Relaxed structures: CaMn2SbBi

A uniaxial stress strained CaMn2SbBi along [11-20]. Positive strain is tensile. The atoms and the rest of the lattice relaxed, so that the only stress is the imposed one.

CaMn2SbBi (P3m1), -1.6% uniaxial strain along [11-20], spin-polarized, relaxed in LDA (VASP):
{"group": "Cm", "cell": {"a": 7.376, "b": 4.171, "c": 7.564, "beta": 90.57}, "sites": [["Bi", "2a", 0.3323, 0, 0.256], ["Ca", "2a", 0.0001, 0, 0.9911], ["Mn", "2a", 0.1636, 0.5, 0.4107], ["Mn", "2a", 0.3363, 0, 0.6007], ["Sb", "2a", 0.1677, 0.5, 0.7415]]}

CaMn2SbBi (P3m1), -0.8% uniaxial strain along [11-20], spin-polarized, relaxed in LDA (VASP):
{"group": "Cm", "cell": {"a": 7.361, "b": 4.205, "c": 7.538, "beta": 90.26}, "sites": [["Bi", "2a", 0.3328, 0, 0.256], ["Ca", "2a", 0.0001, 0, 0.9912], ["Mn", "2a", 0.165, 0.5, 0.4094], ["Mn", "2a", 0.3349, 0, 0.6019], ["Sb", "2a", 0.1672, 0.5, 0.7415]]}

CaMn2SbBi (P3m1), +0.8% uniaxial strain along [11-20], spin-polarized, relaxed in LDA (VASP):
{"group": "Cm", "cell": {"a": 7.324, "b": 4.273, "c": 7.496, "beta": 90.29}, "sites": [["Bi", "2a", 0.1663, 0.5, 0.2559], ["Ca", "2a", 0.0001, 0, 0.9912], ["Mn", "2a", 0.168, 0.5, 0.6041], ["Mn", "2a", 0.3319, 0, 0.4072], ["Sb", "2a", 0.3337, 0, 0.7415]]}

CaMn2SbBi (P3m1), +1.6% uniaxial strain along [11-20], spin-polarized, relaxed in LDA (VASP):
{"group": "Cm", "cell": {"a": 7.305, "b": 4.307, "c": 7.475, "beta": 90.58}, "sites": [["Bi", "2a", 0.166, 0.5, 0.2559], ["Ca", "2a", 0.0001, 0, 0.9913], ["Mn", "2a", 0.1693, 0.5, 0.6053], ["Mn", "2a", 0.3305, 0, 0.406], ["Sb", "2a", 0.3341, 0, 0.7415]]}

CaMn2SbBi (P3m1), +1.6% uniaxial strain along [11-20], other dimensions held, spin-polarized, relaxed in LDA (VASP):
{"group": "Cm", "cell": {"a": 7.343, "b": 4.307, "c": 7.518, "beta": 90.0}, "sites": [["Bi", "2a", 0.1652, 0.5, 0.2566], ["Ca", "2a", 0.0001, 0, 0.9911], ["Mn", "2a", 0.1703, 0.5, 0.6049], ["Mn", "2a", 0.3295, 0, 0.4065], ["Sb", "2a", 0.3349, 0, 0.7409]]}
